Crystal record: Eu2Fe12Co5 (R-3m)

The starting structure is that of Ce2Fe12Co5 (R-3m), with Ce replaced by Eu.

VASP relaxed the atoms and the lattice in PBE+U, with PBE PAW potentials (Fe_pv, Co, Eu), a 520 eV cutoff, Gaussian smearing of 0.1 eV, U = 6 eV on Eu f and 4×4×4 k-points along the computed cell's own vectors. The spins are collinear and spin–orbit coupling is left out, so no moment has an orbital part. An atom's moment is the part within a sphere round it, so the atoms' moments needn't add up to the cell's. In a test, such moments on V to Ni lay typically 0.2 to 0.4 μB from measured ordered moments.

Computing times, on virtual CPUs of a shared Intel Xeon server
Method | k-points | Work | Runs | Total CPU time
PBE+U (VASP) | 4×4×4 | 1 cell of 19 atoms, relaxed | 4 | 25 h
A total includes any relaxation, mostly from another method's geometry, and further runs for band edges, spin states, other properties or references, whose cells and meshes can differ.

The PBE+U formation energy is against the pure elements, each relaxed by the same method, and has no fitted corrections. In a test on known compounds, such values lay typically 0.05 eV per atom from measured enthalpies, and over 0.18 in one case of ten.

Property | Method and value
Net spin moment of the 19-atom cell | PBE+U gives 24.09 μB
Formation energy | PBE+U gives 0.111 eV/atom
Volume | PBE+U gives 13.83 Å³ per atom

In PBE+U the state given has antiparallel spins that don't cancel, and no gap or one of under 0.1 eV. Its spins started with sizes of 3 μB on Fe, 2.5 μB on Co and 7 μB on Eu. The crystal was relaxed from a start with the spin of Eu opposed to those of the 3d metals. No other order was tried, so the true one is left open. The relaxation kept the symmetry of the atoms and their starting spins. Any distortions of under 0.02 Å were then averaged out.

As the formation energy is positive, the crystal is unstable against its elements in this method.

The crystal is trigonal (R-3m). Its 19-atom cell in fractional coordinates:
a, b, c = 6.447, 6.447, 6.447 Å; α, β, γ = 83.28°, 83.28°, 83.28°
Fe 0.2877 0 0.7123
Fe 0.7123 0.2877 0
Fe 0 0.7123 0.2877
Fe 0.2877 0.7123 0
Fe 0 0.2877 0.7123
Fe 0.7123 0 0.2877
Fe 0.3382 0.854 0.3382
Fe 0.3382 0.3382 0.854
Fe 0.854 0.3382 0.3382
Fe 0.6618 0.146 0.6618
Fe 0.6618 0.6618 0.146
Fe 0.146 0.6618 0.6618
Co 0 0.5 0
Co 0 0 0.5
Co 0.5 0 0
Co 0.9066 0.9066 0.9066
Co 0.0934 0.0934 0.0934
Eu 0.6558 0.6558 0.6558
Eu 0.3442 0.3442 0.3442

Spin moments in μB, in the same order of atoms:
PBE+U: 2.58 2.58 2.58 2.58 2.58 2.58 2.60 2.60 2.60 2.60 2.60 2.60 1.53 1.53 1.53 1.77 1.77 −6.73 −6.73